Crystal record: AlGeTe (R-3m)

The starting structure is a calculated one, made by putting other elements into a structure from the Materials Project or the Crystallography Open Database and relaxing it with the learned potential PET-OMat.

How was it computed?
Quantum ESPRESSO relaxed the cell in rev-vdW-DF2, with GBRV 1.5 ultrasoft PBE pseudopotentials, cutoffs of 40 Ry for the orbitals and 320 Ry for the density, and Gaussian smearing of 0.02 eV. That geometry also served for the hybrid HSE06+D3(BJ) (VASP). A copy was also relaxed with the machine-learned potential PET-OMat-S+D3(BJ).

Computing times, on virtual CPUs of a shared Intel Xeon server
Method | k-points | One run
rev-vdW-DF2 (Quantum ESPRESSO) | 8×8×8 | 4.4 min on 2 CPUs
r2SCAN+D3(BJ) (VASP) | 8×8×8 | not given
r2SCAN0 (VASP) | 4×4×4 | not given
HSE06+D3(BJ) (VASP) | 4×4×4 | not given
PET-OMat-S+D3(BJ) | n/a | under 1 s on 1 CPU
One run is the wall time to compute the 6-atom cell from scratch, at fixed geometry with those k-points, plus any analysis of its bands, orbitals and charges, which differs between methods.

Spin-orbit coupling is left out of the properties listed below, though the crystal holds Te.

What does the calculation predict?
Method | Band gap (eV) | Formation energy (eV/atom) | Volume per atom (Å³) | Bulk modulus (GPa)
rev-vdW-DF2 | 0.30 | −0.288 | 28.43 | 30
HSE06+D3(BJ) | 1.16 | n/a | n/a | n/a
PET-OMat-S+D3(BJ) | n/a | −0.233 | 27.81 | 31

In rev-vdW-DF2 the gap is direct; the valence edge is mainly Te p and Ge p. r2SCAN0 typically makes a semiconductor's gap 0.7 eV too wide. The hybrid r2SCAN0 in the program VASP disagrees on the band gap, giving 1.93 eV.

What is known of its stability?
At 0 K, rev-vdW-DF2 finds no imaginary vibration at the zone centre.

Where are the atoms?
{"space_group": "R-3m (No. 166, hexagonal axes)", "abc_angstrom": [4.08, 4.08, 35.494], "angles": [90, 90, 120], "sites": [["Al", "6c", 0, 0, 0.2478], ["Ge", "6c", 0, 0, 0.1783], ["Te", "6c", 0, 0, 0.3828]]}